In2Al3Ga3Te4S4 (Cm)

In2Al3Ga3Te4S4 was built from InGa3Te2S2 (P3m1; itself made from GaTe by substitution) by replacing 50% of the Ga by Al in an ordered pattern.

We optimised the atoms and lattice with plane-wave HSE06+D3 in VASP, keeping the symmetry. We then ran G0W0@r2SCAN (VASP) on the result.

Computing times, on virtual CPUs of a shared AMD EPYC server
Method | k-points | One run
HSE06+D3 (VASP) | 3×3×3 | not given
r2SCAN+D3(BJ) (our DFT code) | 7×7×7 | 4 min on 4 CPUs
LC-ωPBE+SOC (our DFT code) | 4×4×4 | 13 min on 16 CPUs
G0W0@r2SCAN (VASP) | 3×3×3 | not given
One run is the wall time to compute the 16-atom cell from scratch, at fixed geometry with those k-points, plus any analysis of its bands, orbitals and charges, which differs between methods. Semilocal runs correct the energies, forces and stresses of HSE06+D3 (VASP) for a coarse k-mesh, and a single run's time leaves them out.

The G0W0@r2SCAN gap is rough, as its basis and k-mesh aren't fully converged. Spin-orbit coupling is left out of the properties listed below, though the crystal holds Te. HSE06+D3 (VASP): In tests on layered crystals, this functional mostly had a layer's own lattice within 1%, but put the layers 2 to 3% too far apart. The HSE06+D3 k-mesh is coarse, which can put its gap about 0.1 eV off.

Property | HSE06+D3 | G0W0@r2SCAN
Band gap (eV) | 0.62 | 0.82
Volume per atom (Å³) | 27.39 | n/a

In HSE06+D3 the valence edge is mainly Te p. LC-ωPBE typically makes a semiconductor's gap 4.5 eV too wide. The hybrid LC-ωPBE+SOC in our DFT code disagrees on the band gap, giving 4.41 eV. Local-orbital LDA in the program CP2K disagrees on the band gap, giving 0.00 eV.

At 0 K, the machine-learned potential PET-OMAD-S+D3(BJ) finds no imaginary vibration in a supercell of 64 atoms. Its HSE06+D3 energy of mixing from InGa3Te2S2 and InAl3Te2S2 in the P3m1 structure is −11 meV/atom.

data_In2Al3Ga3Te4S4
_symmetry_space_group_name_H-M 'Cm'
_symmetry_Int_Tables_number 8
_cell_length_a 34.221
_cell_length_b 3.881
_cell_length_c 6.732
_cell_angle_alpha 90
_cell_angle_beta 101.34
_cell_angle_gamma 90
loop_
_atom_site_label
_atom_site_fract_x
_atom_site_fract_y
_atom_site_fract_z
S1 0.4488 0 0.7793
S2 0.9493 0 0.2854
S3 0.547 0 0.2156
S4 0.0469 0 0.7112
Al1 0.0714 0 0.4058
Ga1 0.5761 0 0.9061
Ga2 0.8508 0 0.5205
Al2 0.3447 0 0.0083
Al3 0.9252 0 0.5895
Ga3 0.4194 0 0.091
In1 0.1505 0 0.4819
In2 0.6542 0 0.9901
Te1 0.7 0 0.3719
Te2 0.2001 0 0.8616
Te3 0.3079 0 0.635
Te4 0.8076 0 0.1468